Crystal record: Sr5Ni2Cr3O14 (C2/m)

The starting structure is that of Ba5Cr5O14 (C2/m), with the Cr on one of its sites replaced by Ni, and Ba replaced by Sr.

VASP relaxed the atoms and the lattice in PBE+U, with PBE PAW potentials (O, Cr_pv, Ni_pv, Sr_sv), a 520 eV cutoff, Gaussian smearing of 0.05 eV, U = 3.7 eV on Cr d, U = 6.2 eV on Ni d and 5×5×2 k-points along the computed cell's own vectors. r2SCAN was run once at that geometry, with no U, from the same starting spins. Its potential for Cr has the 3p shell in the core. The spins are collinear and spin–orbit coupling is left out, so no moment has an orbital part. An atom's moment is the part within a sphere round it, so the atoms' moments needn't add up to the cell's. In a test, such moments on V to Ni lay typically 0.2 to 0.4 μB from measured ordered moments. In a test, a search of spin orders like the one below ended with antiparallel spins for three in four known antiferromagnets, and with parallel ones for seven in eight ferromagnets.

Computing times, on virtual CPUs of a shared Intel Xeon server
Method | k-points | Work | Runs | Total CPU time
PBE+U (VASP) | 5×5×2 | 1 cell of 24 atoms, relaxed | 20 | 24 h
r2SCAN (VASP) | 5×5×2 | 1 cell of 24 atoms, fixed geometry | 1 | 1.7 h
A total includes any relaxation, mostly from another method's geometry, and further runs for band edges, spin states, other properties or references, whose cells and meshes can differ.

A machine-learned potential finds that the relaxed structure, once disturbed, distorts and gains about 50 meV per atom or more. The PBE+U formation energy is against the pure elements, each relaxed by the same method but with no U on Cr or Ni. It includes the fitted corrections of Wang et al. (2021) that the Materials Project uses: −0.687 eV for each O, −1.999 eV for each Cr and −2.541 eV for each Ni. In a test on known compounds, such values lay typically 0.05 eV per atom from measured enthalpies, and over 0.18 in one case of ten. It doesn't show whether the crystal is stable against other compounds.

Property | Method and value
Net spin moment of the 24-atom cell | PBE+U gives 4.00 μB, r2SCAN gives 3.99 μB
Formation energy | PBE+U gives −2.302 eV/atom
Volume | PBE+U gives 13.33 Å³ per atom

In PBE+U the state given has antiparallel spins that don't cancel, and a gap at the computed k-points. Its spins started with sizes of 4 μB on Cr and 3 μB on Ni. The crystal was first relaxed from a start with parallel spins, and two other patterns of signs were then tried at that geometry. The lower lay 13 meV per atom of Cr or Ni below the first state, so it was relaxed in its turn and is the one given. The first had parallel spins, with a net moment of 12.00 μB for this cell. An order that wasn't tried may lie lower. The relaxation kept the symmetry of the atoms and their starting spins. Any distortions of under 0.02 Å were then averaged out.

The crystal is monoclinic (C2/m). Its 24-atom cell in POSCAR format:
Sr5Ni2Cr3O14
1.0
4.818 -2.8307 0.0871
4.818 2.8307 0.0871
0.1605 0 11.7352
O Cr Ni Sr
14 3 2 5
Direct
0.2962 0.2962 0.0183
0.7038 0.7038 0.9817
0.1985 0.1985 0.7719
0.2005 0.7126 0.8185
0.7126 0.2005 0.8185
0.8015 0.8015 0.2281
0.7995 0.2874 0.1815
0.2874 0.7995 0.1815
0.1417 0.1417 0.3746
0.1446 0.6821 0.4073
0.6821 0.1446 0.4073
0.8583 0.8583 0.6254
0.8554 0.3179 0.5927
0.3179 0.8554 0.5927
0.0176 0.0176 0.7176
0.9824 0.9824 0.2824
0 0 0.5
0.346 0.346 0.8751
0.654 0.654 0.1249
0 0 0
0.3259 0.3259 0.2241
0.6741 0.6741 0.7759
0.3373 0.3373 0.5818
0.6627 0.6627 0.4182

Spin moments in μB, in the same order of atoms:
PBE+U: 0.39 0.39 0.15 0.10 0.10 0.15 0.10 0.10 0.04 0.00 0.00 0.04 0.00 0.00 −1.92 −1.92 2.00 2.00 2.00 0.00 0.01 0.01 0.00 0.00
r2SCAN: 0.47 0.47 0.21 0.13 0.13 0.21 0.13 0.13 0.06 0.00 0.00 0.06 0.00 0.00 −1.90 −1.90 1.90 1.84 1.84 −0.01 0.00 0.00 0.00 0.00